Relaxed structures: BaMnOsO6

The Mn and Os atoms of BaMnOsO6 were arranged in different patterns on the sites that they share. All patterns used one cell of 18 atoms with 4 of these sites, and the atoms and the lattice relaxed.

BaMnOsO6 (P312), spin-polarized, relaxed in PBEsol (VASP):
{"group": "P312", "cell": {"a": 5.137, "c": 5.568}, "sites": [["Ba", "1e", "2/3", "1/3", 0], ["Mn", "1b", 0, 0, 0.5], ["O", "6l", 0.0583, 0.3281, 0.6901], ["Os", "1d", "1/3", "2/3", 0.5]]}

BaMnOsO6 (P312), spin-polarized, relaxed in r2SCAN (VASP) (doubtful):
{"group": "P312", "cell": {"a": 5.127, "c": 5.698}, "sites": [["Ba", "1e", "2/3", "1/3", 0], ["Mn", "1b", 0, 0, 0.5], ["O", "6l", 0.0555, 0.3291, 0.6875], ["Os", "1d", "1/3", "2/3", 0.5]]}

BaMnOsO6 (P-31c), spin-polarized, unstable to distortion according to a learned potential, relaxed in r2SCAN (VASP) (doubtful):
{"group": "P-31c", "cell": {"a": 5.127, "c": 11.391}, "sites": [["Ba", "2b", 0, 0, 0], ["Mn", "2d", "1/3", "2/3", 0.75], ["O", "12i", 0.0042, 0.3929, 0.6562], ["Os", "2c", "1/3", "2/3", 0.25]]}
